Relaxed structures: HgSnN2

A uniaxial stress strained HgSnN2 along [11-20]. Positive strain is tensile. Indices refer to the conventional cell of the ordered crystal (R3m). The atoms and the rest of the lattice relaxed, so that the only stress is the imposed one.

HgSnN2 (R3m), -2.4% uniaxial strain along [11-20], relaxed in PBEsol (VASP):
{"group": "Cm", "cell": {"a": 6.267, "b": 3.484, "c": 6.288, "beta": 109.83}, "sites": [["Hg", "2a", 0.4873, 0.5, 0.995], ["N", "2a", 0.1153, 0.5, 0.8512], ["N", "2a", 0.1389, 0, 0.3936], ["Sn", "2a", 0.0085, 0.5, 0.5102]]}

HgSnN2 (R3m), -1.2% uniaxial strain along [11-20], relaxed in PBEsol (VASP):
{"group": "Cm", "cell": {"a": 6.225, "b": 3.527, "c": 6.267, "beta": 109.58}, "sites": [["Hg", "2a", 0.4927, 0.5, 0.9941], ["N", "2a", 0.1165, 0.5, 0.8519], ["N", "2a", 0.1351, 0, 0.3941], ["Sn", "2a", 0.0058, 0.5, 0.5099]]}

HgSnN2 (R3m), +1.2% uniaxial strain along [11-20], relaxed in PBEsol (VASP):
{"group": "Cm", "cell": {"a": 6.14, "b": 3.612, "c": 6.209, "beta": 108.89}, "sites": [["Hg", "2a", 0.4979, 0.5, 0.0083], ["N", "2a", 0.3714, 0.5, 0.6046], ["N", "2a", 0.3817, 0, 0.1464], ["Sn", "2a", 0.499, 0, 0.4907]]}

HgSnN2 (R3m), +2.4% uniaxial strain along [11-20], relaxed in PBEsol (VASP):
{"group": "Cm", "cell": {"a": 6.095, "b": 3.655, "c": 6.175, "beta": 108.44}, "sites": [["Hg", "2a", 0.4935, 0.5, 0.0095], ["N", "2a", 0.3742, 0.5, 0.604], ["N", "2a", 0.3812, 0, 0.1454], ["Sn", "2a", 0.0012, 0.5, 0.491]]}

HgSnN2 (R3m), +2.4% uniaxial strain along [11-20], other dimensions held, relaxed in PBEsol (VASP):
{"group": "Cm", "cell": {"a": 6.183, "b": 3.655, "c": 6.24, "beta": 109.28}, "sites": [["Hg", "2a", 0.4966, 0.5, 0.0112], ["N", "2a", 0.3725, 0.5, 0.6032], ["N", "2a", 0.3812, 0, 0.1451], ["Sn", "2a", 0.4997, 0, 0.4905]]}
